Relaxed structures from a DFT study of Ga on Y's site in Y2O3 (Ia-3)

They can include metastable forms and reference structures, such as a clean host or a free molecule. Learned potentials proposed many of the starting structures, and made any amorphous part.

A periodic cell (GaO96Y63, charge -2), relaxed in r2SCAN:
160
Lattice="-10.6087 -10.6087 0 -10.6087 0 -10.6087 0 -10.6087 -10.6087" pbc="T T T"
O -12.281 -12.107 -19.978
O -14.882 -14.437 -19.835
O -17.276 -16.946 -19.712
Y -13.604 -15.919 -18.568
Y -12.92 -10.582 -18.575
Y -15.891 -13.253 -18.22
Y -10.623 -7.962 -18.225
O -17.278 -14.867 -17.403
O -14.536 -11.642 -17.382
O -9.22 -9.554 -17.398
O -16.945 -19.711 -17.275
O -14.867 -17.403 -17.278
O -11.629 -12.097 -17.236
O -14.406 -14.53 -16.951
O -19.711 -17.276 -16.946
O -12.081 -9.225 -16.887
Y -13.253 -18.22 -15.892
Y -15.903 -15.903 -15.903
Y -18.567 -13.604 -15.919
Y -13.249 -12.901 -15.909
Y -10.598 -10.605 -15.914
Y -7.956 -8.294 -15.914
O -14.436 -19.835 -14.88
O -17.403 -17.278 -14.867
O -12.096 -14.525 -14.864
O -9.101 -11.989 -14.861
O -14.427 -9.227 -14.864
O -11.642 -17.383 -14.535
O -16.951 -14.406 -14.53
O -14.865 -12.096 -14.524
O -9.553 -9.109 -14.524
O -11.653 -6.799 -14.531
O -14.53 -16.951 -14.406
O -19.835 -14.883 -14.437
O -9.226 -14.865 -14.427
O -11.978 -11.645 -14.396
O -6.687 -9.565 -14.419
Y -15.918 -18.567 -13.604
Y -10.604 -13.259 -13.603
Y -18.219 -15.891 -13.252
Y -13.603 -10.605 -13.259
Y -8.298 -10.608 -13.26
Y -2.994 -10.595 -13.258
Y -12.924 -5.303 -13.262
Y -12.901 -15.909 -13.249
Y -10.581 -18.576 -12.919
Y -5.303 -13.262 -12.924
Y -15.909 -13.249 -12.9
Y -10.609 -7.957 -12.919
O -12.104 -19.982 -12.273
O -9.225 -16.887 -12.081
O -14.525 -14.865 -12.095
O -19.975 -12.282 -12.11
O -6.692 -11.664 -12.108
O -17.236 -11.628 -12.097
O -11.983 -9.566 -12.099
O -9.227 -6.357 -12.117
O -11.645 -14.396 -11.978
O -9.566 -12.099 -11.984
O -14.86 -9.101 -11.989
O -4.332 -9.136 -11.991
O -6.353 -6.79 -11.991
O -11.664 -3.82 -11.999
O -6.798 -14.531 -11.653
O -3.819 -11.998 -11.664
O -9.118 -9.234 -11.651
O -12.109 -6.693 -11.664
O -12.097 -17.238 -11.629
O -17.382 -14.535 -11.641
O -14.396 -11.978 -11.645
Y -7.961 -18.226 -10.623
Y -10.605 -15.914 -10.599
Y -13.259 -13.604 -10.604
Y -18.577 -12.919 -10.58
Y -7.957 -12.919 -10.609
Y -15.914 -10.599 -10.604
Y -10.608 -10.609 -10.609
Y -5.302 -10.619 -10.612
Ga -0.015 -10.609 -10.618
Y -13.259 -8.298 -10.608
Y -2.64 -8.298 -10.636
Y -7.958 -7.614 -10.613
Y -10.612 -5.303 -10.619
Y -5.304 -5.304 -10.608
Y -13.259 -2.995 -10.594
O -9.108 -14.525 -9.554
O -12.099 -11.984 -9.566
O -17.398 -9.22 -9.553
O -6.82 -9.239 -9.572
O -14.42 -6.688 -9.565
O -3.833 -6.682 -9.574
O -9.12 -3.979 -9.587
O -9.554 -17.399 -9.22
O -14.864 -14.427 -9.226
O -16.885 -12.081 -9.224
O -6.356 -12.116 -9.228
O -11.65 -9.118 -9.233
O -9.572 -6.821 -9.239
O -11.989 -14.86 -9.101
O -9.233 -11.651 -9.118
O -14.524 -9.553 -9.108
O -3.978 -9.586 -9.119
O -1.225 -8.954 -9.122
O -6.692 -6.353 -9.121
O -11.992 -4.334 -9.137
O -9.116 -1.232 -8.945
Y -10.608 -13.26 -8.298
Y -15.915 -7.956 -8.294
Y -5.308 -7.968 -8.316
Y -10.637 -2.64 -8.299
Y -8.293 -15.915 -7.956
Y -18.225 -10.624 -7.96
Y -12.919 -10.609 -7.957
Y -7.614 -10.613 -7.958
Y -8.317 -5.308 -7.968
Y -2.998 -5.325 -7.964
Y -10.613 -7.958 -7.614
Y -5.299 -2.65 -7.613
O -14.53 -11.653 -6.798
O -9.239 -9.572 -6.821
O -11.991 -6.353 -6.79
O -1.382 -6.338 -6.784
O -6.687 -4.267 -6.811
O -9.565 -14.42 -6.688
O -11.663 -12.109 -6.692
O -6.352 -9.122 -6.692
O -4.267 -6.811 -6.687
O -9.576 -3.834 -6.682
O -6.79 -11.992 -6.353
O -12.116 -9.228 -6.356
O -9.121 -6.692 -6.352
O -3.814 -3.939 -6.35
O -6.782 -1.382 -6.336
Y -13.261 -12.924 -5.303
Y -10.619 -10.612 -5.303
Y -5.305 -10.609 -5.303
Y -7.968 -8.317 -5.307
Y -2.65 -7.614 -5.299
Y -10.609 -5.304 -5.304
Y -5.314 -5.314 -5.314
Y 0 -5.306 -5.305
Y -7.965 -2.998 -5.326
Y -5.304 0 -5.304
O -9.136 -11.992 -4.334
O -6.811 -6.688 -4.266
O -1.507 -3.944 -4.274
O -9.587 -9.12 -3.978
O -6.351 -3.814 -3.939
O -4.273 -1.506 -3.942
O -11.998 -11.664 -3.819
O -6.683 -9.575 -3.833
O -3.939 -6.351 -3.815
Y -10.594 -13.259 -2.995
Y -5.325 -7.965 -2.997
Y -7.613 -5.299 -2.65
Y -8.299 -10.638 -2.639
O -3.943 -4.274 -1.507
O -6.338 -6.784 -1.382
O -8.953 -9.121 -1.226
Y -5.305 -5.305 0

A periodic cell (GaO96Y63, charge -1, atomic moments summing to 0.8 μB), relaxed in r2SCAN:
160
Lattice="-10.6087 -10.6087 0 -10.6087 0 -10.6087 0 -10.6087 -10.6087" pbc="T T T"
Ga -10.7 -10.705 -20.945
O -12.091 -11.988 -20.151
O -14.852 -14.408 -19.839
O -17.27 -16.937 -19.712
Y -13.596 -15.909 -18.562
Y -12.917 -10.621 -18.555
Y -15.91 -13.264 -18.219
Y -10.595 -7.975 -18.241
O -17.284 -14.876 -17.401
O -14.532 -11.66 -17.398
O -9.23 -9.566 -17.394
O -16.963 -19.717 -17.293
O -14.862 -17.401 -17.281
O -11.646 -12.111 -17.279
O -19.724 -17.301 -16.963
O -14.414 -14.535 -16.953
O -12.101 -9.235 -16.963
Y -13.248 -18.219 -15.893
Y -15.905 -15.91 -15.902
Y -18.574 -13.606 -15.915
Y -13.259 -12.92 -15.903
Y -15.922 -10.616 -15.904
Y -10.606 -10.608 -15.909
Y -7.956 -8.298 -15.911
O -14.435 -19.836 -14.883
O -17.405 -17.285 -14.871
O -12.095 -14.533 -14.864
O -9.112 -11.984 -14.869
O -14.419 -9.235 -14.873
O -11.637 -17.394 -14.527
O -16.955 -14.411 -14.53
O -14.863 -12.105 -14.528
O -9.565 -9.114 -14.531
O -11.653 -6.808 -14.54
O -14.528 -16.955 -14.406
O -19.841 -14.893 -14.441
O -9.222 -14.861 -14.421
O -11.984 -11.648 -14.415
O -6.687 -9.565 -14.423
Y -15.913 -18.569 -13.602
Y -10.604 -13.261 -13.603
Y -18.22 -15.897 -13.258
Y -13.606 -10.607 -13.256
Y -8.299 -10.607 -13.259
Y -2.982 -10.598 -13.264
Y -12.918 -5.307 -13.267
Y -12.895 -15.925 -13.245
Y -10.581 -18.607 -12.887
Y -15.909 -13.256 -12.903
Y -5.299 -13.256 -12.921
Y -10.606 -7.953 -12.914
O -12.083 -20.043 -12.225
O -9.218 -16.899 -12.082
O -14.523 -14.871 -12.098
O -20.034 -12.262 -12.086
O -17.25 -11.635 -12.1
O -6.681 -11.65 -12.102
O -11.983 -9.563 -12.103
O -9.226 -6.344 -12.101
O -11.645 -14.406 -11.982
O -9.561 -12.099 -11.987
O -14.863 -9.109 -11.988
O -4.301 -9.118 -11.977
O -6.351 -6.791 -11.989
O -11.66 -3.826 -11.997
O -3.809 -11.987 -11.654
O -9.11 -9.226 -11.65
O -12.095 -6.682 -11.652
O -12.09 -17.264 -11.611
O -17.39 -14.537 -11.641
O -6.787 -14.525 -11.648
O -14.407 -11.982 -11.642
Y -7.958 -18.227 -10.625
Y -15.901 -15.92 -10.613
Y -10.597 -15.909 -10.606
Y -13.256 -13.604 -10.606
Y -18.582 -12.907 -10.63
Y -7.952 -12.914 -10.606
Y -15.919 -10.6 -10.607
Y -10.605 -10.606 -10.607
Y -5.296 -10.61 -10.611
Y -13.258 -8.297 -10.609
Y -2.607 -8.338 -10.64
Y -7.95 -7.609 -10.608
Y -15.905 -5.297 -10.607
Y -10.602 -5.292 -10.616
Y -13.244 -2.984 -10.624
O -9.102 -14.525 -9.554
O -12.097 -11.98 -9.57
O -17.39 -9.216 -9.551
O -6.791 -9.231 -9.566
O -14.407 -6.675 -9.561
O -3.8 -6.694 -9.571
O -9.112 -3.921 -9.551
O -0.983 -9.212 -9.252
O -9.563 -17.404 -9.225
O -14.873 -14.42 -9.233
O -16.966 -12.079 -9.219
O -6.345 -12.107 -9.227
O -11.645 -9.11 -9.234
O -9.563 -6.793 -9.232
O -11.987 -14.857 -9.104
O -9.226 -11.647 -9.117
O -14.526 -9.554 -9.113
O -3.907 -9.577 -9.115
O -6.676 -6.35 -9.113
O -11.98 -4.259 -9.119
O -9.296 -0.997 -9.136
Y -10.606 -13.257 -8.299
Y -5.289 -7.963 -8.311
Y -15.909 -7.948 -8.297
Y -10.603 -2.656 -8.297
Y -8.295 -15.917 -7.958
Y -18.236 -10.592 -7.975
Y -12.916 -10.605 -7.958
Y -7.607 -10.608 -7.954
Y -8.298 -5.306 -7.954
Y -2.996 -5.309 -7.964
Y -10.606 -7.954 -7.61
Y -5.312 -2.647 -7.62
O -14.541 -11.651 -6.808
O -9.231 -9.565 -6.813
O -1.378 -6.368 -6.817
O -11.98 -6.34 -6.792
O -6.684 -4.258 -6.798
O -9.568 -14.428 -6.689
O -11.664 -12.104 -6.694
O -6.339 -9.122 -6.687
O -4.26 -6.802 -6.686
O -9.561 -3.812 -6.678
O -6.791 -11.993 -6.353
O -12.11 -9.222 -6.359
O -3.821 -3.931 -6.355
O -6.812 -1.372 -6.358
O -9.111 -6.685 -6.347
Y -13.265 -12.921 -5.308
Y -10.614 -10.611 -5.301
Y -7.963 -8.319 -5.296
Y -2.654 -7.618 -5.308
Y -10.6 -5.311 -5.291
Y -5.308 -5.311 -5.308
Y -0.005 -5.311 -5.316
Y -7.953 -2.995 -5.304
Y -5.308 0 -5.31
O -9.139 -11.996 -4.323
O -6.805 -6.688 -4.261
O -1.512 -3.951 -4.284
O -9.584 -9.123 -3.958
O -6.341 -3.813 -3.93
O -4.279 -1.503 -3.945
O -12 -11.665 -3.829
O -6.683 -9.581 -3.822
O -3.931 -6.355 -3.816
Y -10.601 -13.257 -3.002
Y -5.321 -7.967 -2.996
Y -8.331 -10.628 -2.613
Y -7.607 -5.301 -2.643
O -3.921 -4.256 -1.498
O -6.325 -6.781 -1.379
O -8.99 -9.153 -1.149

A periodic cell (GaO96Y63, charge +3, atomic moments summing to 0.9 μB), relaxed in r2SCAN:
160
Lattice="-10.6087 -10.6087 0 -10.6087 0 -10.6087 0 -10.6087 -10.6087" pbc="T T T"
Ga -20.936 -20.89 -20.877
O -12.153 -11.982 -20.121
O -14.879 -14.406 -19.838
O -17.304 -16.947 -19.714
Y -13.616 -15.897 -18.556
Y -12.944 -10.599 -18.519
Y -15.935 -13.26 -18.21
Y -10.585 -7.936 -18.201
O -17.317 -14.85 -17.376
O -14.549 -11.644 -17.4
O -9.242 -9.594 -17.438
O -16.978 -19.729 -17.307
O -14.878 -17.403 -17.288
O -11.665 -12.105 -17.328
O -19.733 -17.299 -16.955
O -14.445 -14.532 -16.951
O -12.103 -9.214 -16.994
Y -13.274 -18.224 -15.914
Y -15.927 -15.918 -15.908
Y -10.63 -15.895 -15.926
Y -18.575 -13.592 -15.868
Y -13.28 -12.927 -15.907
Y -10.617 -10.612 -15.902
Y -5.329 -10.608 -15.925
Y -7.96 -8.303 -15.898
Y -10.607 -5.318 -15.919
O -14.434 -19.862 -14.877
O -17.418 -17.302 -14.862
O -12.125 -14.541 -14.867
O -9.136 -11.987 -14.87
O -14.42 -9.224 -14.869
O -11.645 -17.409 -14.534
O -16.983 -14.435 -14.518
O -14.895 -12.105 -14.533
O -9.582 -9.114 -14.547
O -11.662 -6.787 -14.535
O -14.541 -16.97 -14.421
O -19.882 -14.856 -14.398
O -9.247 -14.88 -14.421
O -12.004 -11.656 -14.434
O -6.689 -9.569 -14.422
Y -15.91 -18.574 -13.604
Y -10.622 -13.268 -13.599
Y -18.24 -15.933 -13.258
Y -12.931 -15.92 -13.266
Y -3.087 -10.703 -13.309
Y -13.615 -10.607 -13.263
Y -8.313 -10.612 -13.255
Y -12.931 -5.324 -13.255
Y -10.569 -18.486 -12.935
Y -15.927 -13.276 -12.927
Y -5.346 -13.278 -12.911
Y -10.618 -7.958 -12.916
O -11.937 -20.283 -12.183
O -9.221 -16.99 -12.094
O -14.546 -14.869 -12.12
O -17.462 -11.695 -12.054
O -6.696 -11.644 -12.09
O -12.005 -9.555 -12.101
O -9.242 -6.344 -12.088
O -11.669 -14.449 -11.983
O -9.582 -12.105 -11.985
O -14.885 -9.116 -11.981
O -4.186 -9.127 -11.988
O -6.351 -6.82 -11.989
O -11.591 -3.736 -11.974
O -12.097 -17.378 -11.671
O -14.483 -11.986 -11.655
O -3.864 -12.007 -11.654
O -9.127 -9.227 -11.655
O -17.394 -14.56 -11.633
O -6.811 -14.541 -11.648
O -12.109 -6.654 -11.642
Y -7.943 -18.191 -10.56
Y -10.625 -15.906 -10.59
Y -5.308 -15.906 -10.6
Y -13.28 -13.601 -10.608
Y -7.974 -12.913 -10.603
Y -15.902 -10.576 -10.604
Y -10.619 -10.606 -10.61
Y -5.324 -10.617 -10.595
Y -13.261 -8.289 -10.602
Y -2.681 -8.309 -10.574
Y -7.962 -7.619 -10.603
Y -10.606 -5.31 -10.603
Y -5.285 -5.341 -10.623
Y -13.293 -2.988 -10.63
Y -18.387 -12.998 -10.484
O -9.132 -14.539 -9.561
O -12.12 -11.985 -9.566
O -17.414 -9.223 -9.569
O -6.792 -9.23 -9.556
O -14.425 -6.672 -9.557
O -3.783 -6.707 -9.572
O -9.109 -3.882 -9.553
O -9.28 -0.937 -9.4
O -0.897 -9.204 -9.318
O -9.575 -17.404 -9.221
O -14.893 -14.433 -9.236
O -16.952 -12.103 -9.195
O -6.359 -12.093 -9.215
O -11.662 -9.106 -9.224
O -9.569 -6.776 -9.226
O -12 -14.87 -9.122
O -9.242 -11.647 -9.112
O -14.549 -9.562 -9.12
O -3.896 -9.547 -9.106
O -6.676 -6.343 -9.113
O -11.989 -4.206 -9.108
Y -10.617 -13.252 -8.299
Y -5.316 -7.952 -8.287
Y -15.906 -7.938 -8.294
Y -10.61 -2.654 -8.324
Y -12.918 -10.599 -7.963
Y -2.997 -5.303 -7.954
Y -8.307 -15.888 -7.94
Y -18.205 -10.563 -7.941
Y -7.63 -10.605 -7.949
Y -8.297 -5.311 -7.945
Y -10.618 -7.947 -7.612
Y -5.296 -2.671 -7.588
O -14.544 -11.647 -6.807
O -9.239 -9.559 -6.769
O -12.001 -6.344 -6.802
O -1.372 -6.348 -6.806
O -6.69 -4.259 -6.79
O -9.572 -14.399 -6.654
O -11.636 -12.078 -6.677
O -6.351 -9.106 -6.674
O -4.263 -6.791 -6.683
O -9.58 -3.784 -6.705
O -3.811 -3.929 -6.354
O -6.824 -1.371 -6.369
O -6.837 -11.97 -6.307
O -12.095 -9.227 -6.331
O -9.121 -6.665 -6.346
Y -13.29 -12.9 -5.356
Y -10.628 -10.576 -5.297
Y -5.301 -10.601 -5.309
Y -7.948 -8.261 -5.331
Y -2.657 -7.607 -5.309
Y -5.309 -5.299 -5.302
Y -7.971 -2.991 -5.299
O -6.786 -6.681 -4.254
O -1.512 -3.914 -4.267
O -9.138 -11.971 -4.007
O -12.043 -11.646 -3.869
O -9.534 -9.073 -3.892
O -6.368 -3.816 -3.925
O -4.302 -1.517 -3.946
O -6.677 -9.543 -3.789
O -3.917 -6.335 -3.808
Y -10.755 -13.305 -3.088
Y -5.281 -7.925 -2.987
Y -8.238 -10.471 -2.678
Y -7.616 -5.301 -2.658
O -3.918 -4.262 -1.488
O -6.359 -6.806 -1.365
O -0.848 -0.353 -1.109
O -9.227 -9.329 -0.891

A periodic cell (GaO48Y31, charge -1, atomic moments summing to 0.8 μB), relaxed in r2SCAN:
80
Lattice="0 0 -10.6087 0 10.6087 0 10.6087 0 0" pbc="T T T"
Y 2.649 2.963 -10.603
Y 7.968 7.595 -10.606
Y 2.622 8.315 -10.594
Y 5.328 10.589 -10.601
O 3.826 1.363 -9.569
O 6.799 3.906 -9.572
O 1.494 6.646 -9.591
O 8.987 9.132 -9.448
O 9.616 1.456 -9.283
O 1.054 3.79 -9.239
O 6.344 6.763 -9.232
O 4.317 9.115 -9.227
O 6.704 1.044 -9.111
O 3.926 4.24 -9.118
O 9.235 6.288 -9.141
O 1.458 9.46 -9.011
Y 5.309 2.634 -8.303
Y 10.606 7.98 -8.335
Y 2.302 5.298 -7.972
Y 7.623 5.287 -7.972
Y 3.004 10.577 -7.961
Y 8.318 10.575 -7.976
Y 0.027 2.623 -7.628
Y 5.324 7.95 -7.617
O 1.401 1.039 -6.785
O 9.239 4.234 -6.811
O 3.935 6.33 -6.81
O 6.696 9.556 -6.783
O 4.281 1.489 -6.668
O 6.355 3.799 -6.688
O 1.04 6.771 -6.695
O 9.59 9.102 -6.656
O 9.143 1.373 -6.362
O 1.506 3.906 -6.354
O 6.811 6.667 -6.351
O 3.838 9.21 -6.339
Y 2.662 2.287 -5.294
Y 7.969 2.973 -5.316
Y 0.005 5.289 -5.322
Y 5.31 5.294 -5.309
Y 2.648 7.598 -5.326
Y 7.975 8.29 -5.304
Y 0.015 10.594 -5.31
Y 5.313 10.591 -5.297
O 6.814 1.358 -4.26
O 3.823 3.915 -4.261
O 9.116 6.655 -4.277
O 1.504 9.221 -4.291
O 1.052 1.476 -3.91
O 9.569 3.792 -3.938
O 4.264 6.787 -3.932
O 6.36 9.096 -3.923
O 3.932 1.025 -3.799
O 6.688 4.241 -3.825
O 1.388 6.319 -3.83
O 9.245 9.555 -3.808
Y 5.314 2.63 -2.996
Y 0.019 7.941 -2.989
Y 8.303 5.29 -2.662
Y 3.002 5.296 -2.648
Y 2.288 10.571 -2.613
Y 7.635 10.582 -2.643
Y 10.607 2.635 -2.314
Y 5.301 7.949 -2.301
O 9.245 1.037 -1.484
O 1.389 4.228 -1.504
O 6.673 6.319 -1.512
O 1.159 9.004 -1.464
O 3.957 9.581 -1.483
O 6.369 1.48 -1.381
O 4.261 3.784 -1.381
O 9.565 6.766 -1.393
O 9.118 3.909 -1.053
O 6.805 9.209 -1.056
O 1.42 1.343 -0.991
O 3.821 6.67 -1.041
Ga 10.54 0.223 -0.074
Y 7.97 2.291 0
Y 0.009 5.292 -0.008
Y 5.302 5.289 -0.005

A periodic cell (GaO48Y31, charge +3, net moment 1 μB), relaxed in HSE06:
80
Lattice="0 0 -10.6087 0 10.6087 0 10.6087 0 0" pbc="T T T"
Y 5.34 0.01 -10.593
Y 7.972 2.282 -10.574
Y 2.704 3.006 -10.561
Y 0.029 5.288 -10.594
Y 2.86 8.214 -10.475
Ga 0.323 0.328 -10.292
O 3.856 1.37 -9.555
O 6.859 3.891 -9.567
O 1.523 6.708 -9.553
O 9.042 9.213 -9.525
O 1.339 9.663 -9.403
O 9.756 1.378 -9.306
O 1.072 3.826 -9.218
O 6.354 6.774 -9.242
O 4.289 9.109 -9.18
O 6.744 1.048 -9.115
O 3.958 4.251 -9.111
O 9.257 6.405 -9.128
Y 5.341 2.658 -8.286
Y 0.047 7.938 -8.323
Y 7.639 5.306 -7.952
Y 3.041 0.034 -7.93
Y 8.313 0.024 -7.893
Y 2.346 5.304 -7.935
Y 0.062 2.664 -7.593
Y 5.329 7.919 -7.579
O 1.407 1.009 -6.793
O 9.264 4.244 -6.813
O 3.93 6.352 -6.76
O 6.703 9.56 -6.797
O 4.278 1.472 -6.691
O 6.383 3.806 -6.685
O 1.065 6.822 -6.688
O 9.602 9.128 -6.737
O 9.17 1.381 -6.362
O 1.52 3.914 -6.353
O 6.809 6.669 -6.358
O 3.791 9.234 -6.329
Y 7.954 8.291 -5.355
Y 0.021 0.006 -5.288
Y 2.699 2.323 -5.316
Y 7.979 2.985 -5.309
Y 0.026 5.285 -5.325
Y 5.326 5.286 -5.301
Y 2.668 7.607 -5.26
Y 5.325 10.594 -5.314
O 6.824 1.342 -4.261
O 3.856 3.897 -4.25
O 9.124 6.668 -4.272
O 1.489 9.226 -4.01
O 1.105 1.512 -3.904
O 9.605 3.798 -3.924
O 4.252 6.759 -3.912
O 6.333 9.075 -3.939
O 9.203 9.54 -3.901
O 3.963 1.043 -3.793
O 6.729 4.239 -3.817
O 1.363 6.334 -3.802
Y 10.484 7.881 -3.095
Y 5.372 2.652 -2.991
Y 2.397 0.117 -2.681
Y 3.02 5.265 -2.661
Y 8.322 5.251 -2.662
Y 7.569 10.495 -2.692
Y 0.071 2.702 -2.32
Y 5.284 7.91 -2.315
O 9.301 0.924 -1.556
O 1.417 4.213 -1.474
O 6.716 6.323 -1.513
O 6.441 1.456 -1.37
O 4.285 3.769 -1.372
O 9.638 6.811 -1.38
O 3.775 9.507 -1.433
O 9.159 3.85 -1.057
O 6.713 9.185 -1.053
O 9.775 10.257 -1.082
O 3.849 6.641 -1.024
O 1.423 1.277 -0.898
Y 7.922 7.575 -0.054
Y 5.353 5.254 -0.007

A periodic cell (GaO48Y31, charge -1, net moment 1 μB), relaxed in HSE06:
80
Lattice="0 0 -10.6087 0 10.6087 0 10.6087 0 0" pbc="T T T"
Ga 10.503 10.514 -10.243
O 3.824 1.403 -9.565
O 6.803 3.93 -9.583
O 1.49 6.706 -9.551
O 9.127 9.245 -9.538
O 9.603 1.41 -9.249
O 1.037 3.825 -9.242
O 6.354 6.814 -9.248
O 4.243 9.146 -9.23
O 6.701 1.056 -9.135
O 3.944 4.286 -9.126
O 9.219 6.372 -9.132
O 1.308 9.601 -9.124
Y 5.313 2.663 -8.335
Y 10.6 7.945 -8.302
Y 2.998 0.021 -7.984
Y 2.299 5.304 -7.977
Y 7.601 5.31 -7.98
Y 8.28 0.006 -7.942
Y 0.005 2.653 -7.628
Y 5.29 7.967 -7.625
O 1.373 1.057 -6.82
O 9.223 4.26 -6.82
O 3.921 6.354 -6.809
O 6.668 9.563 -6.805
O 4.252 1.495 -6.71
O 6.348 3.824 -6.696
O 1.041 6.786 -6.7
O 9.539 9.116 -6.697
O 9.103 1.394 -6.379
O 1.483 3.918 -6.376
O 6.782 6.687 -6.371
O 3.803 9.234 -6.378
Y 5.281 0.003 -5.317
Y 10.598 0.002 -5.317
Y 2.638 2.291 -5.312
Y 7.958 3.013 -5.305
Y 5.3 5.312 -5.314
Y 10.605 5.298 -5.315
Y 2.641 7.611 -5.325
Y 7.946 8.306 -5.309
O 1.458 9.228 -4.352
O 6.768 1.391 -4.295
O 3.801 3.933 -4.279
O 9.103 6.671 -4.292
O 1.016 1.483 -3.979
O 3.911 1.042 -3.852
O 9.567 3.832 -3.941
O 1.382 6.343 -3.858
O 4.262 6.809 -3.939
O 6.331 9.12 -3.95
O 6.678 4.264 -3.824
O 9.21 9.562 -3.842
Y 5.277 2.649 -3.022
Y 0.012 7.965 -3.026
Y 7.607 0.03 -2.671
Y 3.005 5.335 -2.659
Y 8.321 5.301 -2.661
Y 2.274 10.594 -2.633
Y 0.027 2.622 -2.295
Y 5.309 7.977 -2.308
O 9.095 1.23 -1.669
O 1.389 4.344 -1.483
O 6.698 6.367 -1.502
O 1.228 8.931 -1.528
O 3.966 9.588 -1.5
O 6.293 1.499 -1.39
O 4.274 3.854 -1.407
O 9.552 6.804 -1.401
O 1.664 1.514 -1.228
O 3.838 6.703 -1.052
O 6.805 9.244 -1.05
O 9.131 3.962 -1.024
Y 7.989 2.277 -0.059
Y 5.295 0.014 -0.016
Y 2.653 3.019 -0.046
Y 0.006 5.327 -0.021
Y 5.315 5.315 -0.02
Y 7.966 7.626 -0.031
Y 2.636 8.319 -0.038

A periodic cell (GaO48Y31, charge +1, net moment 1 μB), relaxed in HSE06:
80
Lattice="0 0 -10.6087 0 10.6087 0 10.6087 0 0" pbc="T T T"
Y 7.983 2.267 -10.586
Y 2.631 2.986 -10.577
Y 0.003 5.297 -10.605
O 9.196 9.308 -9.68
O 3.851 1.389 -9.566
O 6.822 3.917 -9.561
O 1.495 6.736 -9.556
O 1.261 9.756 -9.44
O 9.699 1.405 -9.293
O 1.046 3.85 -9.212
O 6.351 6.813 -9.232
O 4.206 9.124 -9.211
O 6.721 1.041 -9.116
O 3.929 4.265 -9.108
O 9.232 6.394 -9.117
Y 10.585 7.97 -8.372
Y 5.33 2.668 -8.304
Y 3.038 0.061 -7.956
Y 7.617 5.314 -7.952
Y 8.351 10.591 -7.985
Y 2.311 5.324 -7.939
Y 0.031 2.636 -7.621
Y 5.299 7.953 -7.598
O 1.393 0.994 -6.799
O 9.242 4.249 -6.812
O 3.919 6.364 -6.773
O 6.696 9.564 -6.807
O 4.257 1.483 -6.693
O 6.358 3.818 -6.683
O 1.038 6.825 -6.69
O 9.592 9.119 -6.719
O 9.146 1.371 -6.374
O 1.499 3.911 -6.344
O 6.796 6.685 -6.346
O 3.789 9.248 -6.346
Y 2.66 2.303 -5.282
Y 7.968 2.988 -5.313
Y 0.003 5.298 -5.306
Y 5.304 5.301 -5.3
Y 2.642 7.622 -5.276
Y 7.959 8.305 -5.323
Y 0.008 10.6 -5.286
Y 5.316 10.603 -5.292
O 3.823 3.909 -4.255
O 6.815 1.366 -4.247
O 9.127 6.692 -4.244
O 1.488 9.228 -4.105
O 1.047 1.492 -3.894
O 9.566 3.797 -3.916
O 4.247 6.782 -3.919
O 6.359 9.107 -3.927
O 3.919 1.041 -3.781
O 6.691 4.251 -3.816
O 1.364 6.354 -3.791
O 9.231 9.553 -3.828
Y 5.325 2.648 -2.987
Y 10.551 7.93 -2.984
Y 2.994 5.276 -2.654
Y 2.29 0.064 -2.585
Y 8.302 5.281 -2.65
Y 7.628 10.577 -2.634
Y 10.597 2.631 -2.258
Y 5.307 7.941 -2.319
O 1.376 4.23 -1.477
O 6.692 6.349 -1.495
O 3.895 9.554 -1.479
O 9.291 0.904 -1.379
O 6.395 1.481 -1.372
O 4.251 3.789 -1.368
O 9.57 6.774 -1.373
O 3.815 6.669 -1.053
O 0.919 9.238 -1.142
O 9.122 3.89 -1.034
O 6.765 9.221 -1.049
O 1.364 1.337 -0.914
Y 5.322 0.005 -0.001
Ga 10.503 0.134 0.001
Y 5.321 5.29 0
Y 7.964 7.639 -0.018
Y 2.73 8.274 -0.006

A periodic cell (GaO48Y31, charge +4), relaxed in HSE06:
80
Lattice="0 0 -10.6087 0 10.6087 0 10.6087 0 0" pbc="T T T"
Y 7.95 2.286 -10.556
Y 2.722 3.029 -10.572
Y 0.02 5.29 -10.598
Y 2.883 8.207 -10.474
Ga 0.497 0.469 -10.123
O 9.057 9.429 -9.948
O 3.836 1.374 -9.578
O 6.854 3.902 -9.575
O 1.513 6.713 -9.571
O 6.351 6.778 -9.264
O 1.373 9.677 -9.324
O 9.805 1.418 -9.244
O 1.078 3.831 -9.228
O 9.242 6.466 -9.154
O 4.308 9.122 -9.191
O 6.737 1.052 -9.117
O 3.955 4.252 -9.129
Y 5.341 2.673 -8.287
Y 0.064 7.924 -8.316
Y 7.639 5.316 -7.964
Y 3.068 0.034 -7.915
Y 8.324 0.066 -7.899
Y 2.363 5.308 -7.943
Y 0.072 2.696 -7.565
Y 5.338 7.928 -7.593
O 1.417 1.021 -6.792
O 9.265 4.263 -6.822
O 3.937 6.363 -6.782
O 9.586 9.152 -6.808
O 6.723 9.578 -6.827
O 4.283 1.492 -6.699
O 6.385 3.822 -6.701
O 1.058 6.831 -6.716
O 9.16 1.383 -6.368
O 1.539 3.933 -6.356
O 6.814 6.679 -6.375
O 3.812 9.238 -6.336
Y 7.95 8.293 -5.38
Y 0.029 0.005 -5.303
Y 5.333 0.002 -5.346
Y 2.707 2.334 -5.318
Y 7.97 2.995 -5.328
Y 0.031 5.288 -5.341
Y 5.326 5.293 -5.318
Y 2.677 7.611 -5.285
O 6.822 1.352 -4.281
O 3.86 3.904 -4.261
O 9.123 6.666 -4.301
O 6.323 9.068 -3.974
O 1.485 9.217 -4.03
O 1.091 1.5 -3.901
O 9.615 3.793 -3.936
O 4.238 6.755 -3.934
O 9.213 9.55 -3.868
O 3.966 1.039 -3.812
O 6.726 4.238 -3.84
O 1.367 6.329 -3.83
Y 10.495 7.838 -3.122
Y 5.365 2.662 -3.008
Y 2.415 0.099 -2.72
Y 8.315 5.234 -2.69
Y 3.02 5.268 -2.682
Y 7.502 10.481 -2.737
Y 0.09 2.734 -2.34
Y 5.265 7.897 -2.343
O 1.405 4.208 -1.498
O 6.705 6.3 -1.538
O 6.454 1.476 -1.393
O 4.277 3.774 -1.385
O 9.618 6.776 -1.412
O 3.759 9.505 -1.44
O 9.04 0.426 -1.102
O 9.169 3.789 -1.08
O 6.674 9.158 -1.088
O 3.846 6.641 -1.037
O 1.366 1.26 -0.924
O 9.739 9.975 -0.49
Y 7.876 7.532 -0.107
Y 5.335 0.012 -0.004
Y 5.345 5.249 -0.02
